Relaxed structures: HfSnO4

Shear strain was applied to HfSnO4 between [010] and [001]. The strain is the decrease of the right angle between them, in hundredths of a radian. Indices refer to the conventional cell of the ordered crystal (Cmmm). On the tetragonal axes of the simpler crystal in which Sn and Hf aren't told apart, [001] is of the type <001> and [010] is of the type <110>. Only the atoms relaxed in the strained cells.

HfSnO4 (Cmmm), +1.5% shear strain between [010] and [001], relaxed in PBEsol (VASP):
{"group": "C2/m", "cell": {"a": 6.825, "b": 6.774, "c": 3.195, "beta": 90.86}, "sites": [["Hf", "2a", 0, 0, 0], ["O", "4h", 0, 0.194, 0.5], ["O", "4i", 0.1953, 0.5, 0.0026], ["Sn", "2d", 0, 0.5, 0.5]]}

HfSnO4 (Cmmm), +3% shear strain between [010] and [001], relaxed in PBEsol (VASP):
{"group": "C2/m", "cell": {"a": 6.826, "b": 6.774, "c": 3.195, "beta": 91.72}, "sites": [["Hf", "2a", 0, 0, 0], ["O", "4h", 0, 0.194, 0.5], ["O", "4i", 0.1954, 0.5, 0.0052], ["Sn", "2d", 0, 0.5, 0.5]]}

HfSnO4 (Cmmm), +4.5% shear strain between [010] and [001], relaxed in PBEsol (VASP) (doubtful):
{"group": "C2/m", "cell": {"a": 6.826, "b": 6.774, "c": 3.195, "beta": 92.58}, "sites": [["Hf", "2a", 0, 0, 0], ["O", "4h", 0, 0.194, 0.5], ["O", "4i", 0.1955, 0.5, 0.0078], ["Sn", "2d", 0, 0.5, 0.5]]}
